Relaxed structures: Cu3N

A uniaxial stress strained Cu3N along [111]. Positive strain is tensile. The atoms and the rest of the lattice relaxed, so that the only stress is the imposed one.

Cu3N (Pm-3m), relaxed in OFR2 (VASP):
{"group": "Pm-3m", "cell": {"a": 3.781}, "sites": [["Cu", "3c", 0, 0.5, 0.5], ["N", "1b", 0.5, 0.5, 0.5]]}

Cu3N (Pm-3m), relaxed in CAM-B3LYP (our DFT code):
{"group": "Pm-3m", "cell": {"a": 3.833}, "sites": [["Cu", "3c", 0, 0.5, 0.5], ["N", "1b", 0.5, 0.5, 0.5]]}

Cu3N (Pm-3m), -1.5% uniaxial strain along [111], relaxed in HSE06 (our DFT code):
{"group": "R-3m", "cell": {"a": 5.433, "c": 6.514}, "sites": [["Cu", "9e", 0, 0.5, 0], ["N", "3b", 0, 0, 0.5]]}

Cu3N (Pm-3m), -1.5% uniaxial strain along [111], relaxed in PBEsol (GPAW):
{"group": "R-3m", "cell": {"a": 5.389, "c": 6.459}, "sites": [["Cu", "9e", 0, 0.5, 0], ["N", "3b", 0, 0, 0.5]]}

Cu3N (Pm-3m), -1.5% uniaxial strain along [111], relaxed in r2SCAN (our DFT code):
{"group": "R-3m", "cell": {"a": 5.392, "c": 6.463}, "sites": [["Cu", "9e", 0, 0.5, 0], ["N", "3b", 0, 0, 0.5]]}

Cu3N (Pm-3m), -1.5% uniaxial strain along [111], relaxed in AM05 (VASP):
{"group": "R-3m", "cell": {"a": 5.37, "c": 6.436}, "sites": [["Cu", "9e", 0, 0.5, 0], ["N", "3b", 0, 0, 0.5]]}

Cu3N (Pm-3m), -1.5% uniaxial strain along [111], relaxed in r2SCAN+rVV10 (our DFT code):
{"group": "R-3m", "cell": {"a": 5.373, "c": 6.44}, "sites": [["Cu", "9e", 0, 0.5, 0], ["N", "3b", 0, 0, 0.5]]}

Cu3N (Pm-3m), -1.5% uniaxial strain along [111], relaxed in OFR2 (VASP):
{"group": "R-3m", "cell": {"a": 5.381, "c": 6.449}, "sites": [["Cu", "9e", 0, 0.5, 0], ["N", "3b", 0, 0, 0.5]]}

Cu3N (Pm-3m), -1.5% uniaxial strain along [111], relaxed in CAM-B3LYP (our DFT code):
{"group": "R-3m", "cell": {"a": 5.454, "c": 6.539}, "sites": [["Cu", "9e", 0, 0.5, 0], ["N", "3b", 0, 0, 0.5]]}

Cu3N (Pm-3m), +1.5% uniaxial strain along [111], relaxed in HSE06 (our DFT code):
{"group": "R-3m", "cell": {"a": 5.367, "c": 6.712}, "sites": [["Cu", "9e", 0, 0.5, 0], ["N", "3b", 0, 0, 0.5]]}

Cu3N (Pm-3m), +1.5% uniaxial strain along [111], relaxed in PBEsol (GPAW):
{"group": "R-3m", "cell": {"a": 5.319, "c": 6.656}, "sites": [["Cu", "9e", 0, 0.5, 0], ["N", "3b", 0, 0, 0.5]]}

Cu3N (Pm-3m), +1.5% uniaxial strain along [111], relaxed in r2SCAN (our DFT code):
{"group": "R-3m", "cell": {"a": 5.323, "c": 6.659}, "sites": [["Cu", "9e", 0, 0.5, 0], ["N", "3b", 0, 0, 0.5]]}

Cu3N (Pm-3m), +1.5% uniaxial strain along [111], relaxed in AM05 (VASP):
{"group": "R-3m", "cell": {"a": 5.301, "c": 6.632}, "sites": [["Cu", "9e", 0, 0.5, 0], ["N", "3b", 0, 0, 0.5]]}

Cu3N (Pm-3m), +1.5% uniaxial strain along [111], relaxed in r2SCAN+rVV10 (our DFT code):
{"group": "R-3m", "cell": {"a": 5.304, "c": 6.637}, "sites": [["Cu", "9e", 0, 0.5, 0], ["N", "3b", 0, 0, 0.5]]}

Cu3N (Pm-3m), +1.5% uniaxial strain along [111], relaxed in OFR2 (VASP):
{"group": "R-3m", "cell": {"a": 5.314, "c": 6.646}, "sites": [["Cu", "9e", 0, 0.5, 0], ["N", "3b", 0, 0, 0.5]]}

Cu3N (Pm-3m), +1.5% uniaxial strain along [111], relaxed in CAM-B3LYP (our DFT code):
{"group": "R-3m", "cell": {"a": 5.388, "c": 6.739}, "sites": [["Cu", "9e", 0, 0.5, 0], ["N", "3b", 0, 0, 0.5]]}

Cu3N (Pm-3m), +3% uniaxial strain along [111], relaxed in HSE06 (our DFT code):
{"group": "R-3m", "cell": {"a": 5.335, "c": 6.812}, "sites": [["Cu", "9e", 0, 0.5, 0], ["N", "3b", 0, 0, 0.5]]}

Cu3N (Pm-3m), +3% uniaxial strain along [111], relaxed in PBEsol (GPAW):
{"group": "R-3m", "cell": {"a": 5.285, "c": 6.754}, "sites": [["Cu", "9e", 0, 0.5, 0], ["N", "3b", 0, 0, 0.5]]}

Cu3N (Pm-3m), +3% uniaxial strain along [111], relaxed in r2SCAN (our DFT code):
{"group": "R-3m", "cell": {"a": 5.29, "c": 6.758}, "sites": [["Cu", "9e", 0, 0.5, 0], ["N", "3b", 0, 0, 0.5]]}

Cu3N (Pm-3m), +3% uniaxial strain along [111], relaxed in AM05 (VASP):
{"group": "R-3m", "cell": {"a": 5.268, "c": 6.73}, "sites": [["Cu", "9e", 0, 0.5, 0], ["N", "3b", 0, 0, 0.5]]}

Cu3N (Pm-3m), +3% uniaxial strain along [111], relaxed in r2SCAN+rVV10 (our DFT code):
{"group": "R-3m", "cell": {"a": 5.271, "c": 6.735}, "sites": [["Cu", "9e", 0, 0.5, 0], ["N", "3b", 0, 0, 0.5]]}

Cu3N (Pm-3m), +3% uniaxial strain along [111], relaxed in OFR2 (VASP):
{"group": "R-3m", "cell": {"a": 5.281, "c": 6.744}, "sites": [["Cu", "9e", 0, 0.5, 0], ["N", "3b", 0, 0, 0.5]]}

Cu3N (Pm-3m), +3% uniaxial strain along [111], relaxed in CAM-B3LYP (our DFT code):
{"group": "R-3m", "cell": {"a": 5.356, "c": 6.838}, "sites": [["Cu", "9e", 0, 0.5, 0], ["N", "3b", 0, 0, 0.5]]}

Cu3N (Pm-3m), +3% uniaxial strain along [111], other dimensions held, relaxed in HSE06 (our DFT code):
{"group": "R-3m", "cell": {"a": 5.4, "c": 6.812}, "sites": [["Cu", "9e", 0, 0.5, 0], ["N", "3b", 0, 0, 0.5]]}

Cu3N (Pm-3m), +3% uniaxial strain along [111], other dimensions held, relaxed in PBEsol (GPAW):
{"group": "R-3m", "cell": {"a": 5.354, "c": 6.754}, "sites": [["Cu", "9e", 0, 0.5, 0], ["N", "3b", 0, 0, 0.5]]}

Cu3N (Pm-3m), +3% uniaxial strain along [111], other dimensions held, relaxed in r2SCAN (our DFT code):
{"group": "R-3m", "cell": {"a": 5.357, "c": 6.758}, "sites": [["Cu", "9e", 0, 0.5, 0], ["N", "3b", 0, 0, 0.5]]}

Cu3N (Pm-3m), +3% uniaxial strain along [111], other dimensions held, relaxed in AM05 (VASP):
{"group": "R-3m", "cell": {"a": 5.335, "c": 6.73}, "sites": [["Cu", "9e", 0, 0.5, 0], ["N", "3b", 0, 0, 0.5]]}

Cu3N (Pm-3m), +3% uniaxial strain along [111], other dimensions held, relaxed in r2SCAN+rVV10 (our DFT code):
{"group": "R-3m", "cell": {"a": 5.339, "c": 6.735}, "sites": [["Cu", "9e", 0, 0.5, 0], ["N", "3b", 0, 0, 0.5]]}

Cu3N (Pm-3m), +3% uniaxial strain along [111], other dimensions held, relaxed in OFR2 (VASP):
{"group": "R-3m", "cell": {"a": 5.346, "c": 6.744}, "sites": [["Cu", "9e", 0, 0.5, 0], ["N", "3b", 0, 0, 0.5]]}

Cu3N (Pm-3m), +3% uniaxial strain along [111], other dimensions held, relaxed in CAM-B3LYP (our DFT code):
{"group": "R-3m", "cell": {"a": 5.421, "c": 6.838}, "sites": [["Cu", "9e", 0, 0.5, 0], ["N", "3b", 0, 0, 0.5]]}
